Relaxed structures: CdF2

Films of CdF2 with (111) faces were cut to different thicknesses. Each has the bulk's composition, and bare surfaces. The in-plane lattice was held at the bulk's, and all atoms relaxed.

The (111) surface of CdF2 (Fm-3m), 6.3 Å film, relaxed in PBE:
6
Lattice="3.876 0 0 -1.938 3.3567 0 0 0 17.7472" pbc="T T F"
F 0 0 6.489
Cd 1.938 1.119 7.29
F 0 2.238 8.078
F 1.938 1.119 9.669
Cd 0 2.238 10.457
F 0 0 11.258

The (111) surface of CdF2 (Fm-3m), 9.5 Å film, relaxed in PBE:
9
Lattice="3.876 0 0 -1.938 3.3567 0 0 0 20.9119" pbc="T T F"
F 0 0 6.489
Cd 1.938 1.119 7.29
F 0 2.238 8.079
F 1.938 1.119 9.665
Cd 0 2.238 10.456
F 0 0 11.247
F 0 2.238 12.833
Cd 0 0 13.622
F 1.938 1.119 14.423

The (111) surface of CdF2 (Fm-3m), 12.7 Å film, relaxed in PBE:
12
Lattice="3.876 0 0 -1.938 3.3567 0 0 0 24.0767" pbc="T T F"
F 0 0 6.489
Cd 1.938 1.119 7.29
F 0 2.238 8.078
F 1.938 1.119 9.665
Cd 0 2.238 10.456
F 0 0 11.247
F 0 2.238 12.83
Cd 0 0 13.621
F 1.938 1.119 14.411
F 0 0 15.998
Cd 1.938 1.119 16.787
F 0 2.238 17.588

The (111) surface of CdF2 (Fm-3m), 15.8 Å film, relaxed in PBE:
15
Lattice="3.876 0 0 -1.938 3.3567 0 0 0 27.2415" pbc="T T F"
F 0 0 6.489
Cd 1.938 1.119 7.29
F 0 2.238 8.079
F 1.938 1.119 9.665
Cd 0 2.238 10.456
F 0 0 11.247
F 0 2.238 12.83
Cd 0 0 13.621
F 1.938 1.119 14.412
F 0 0 15.994
Cd 1.938 1.119 16.786
F 0 2.238 17.576
F 1.938 1.119 19.163
Cd 0 2.238 19.951
F 0 0 20.752
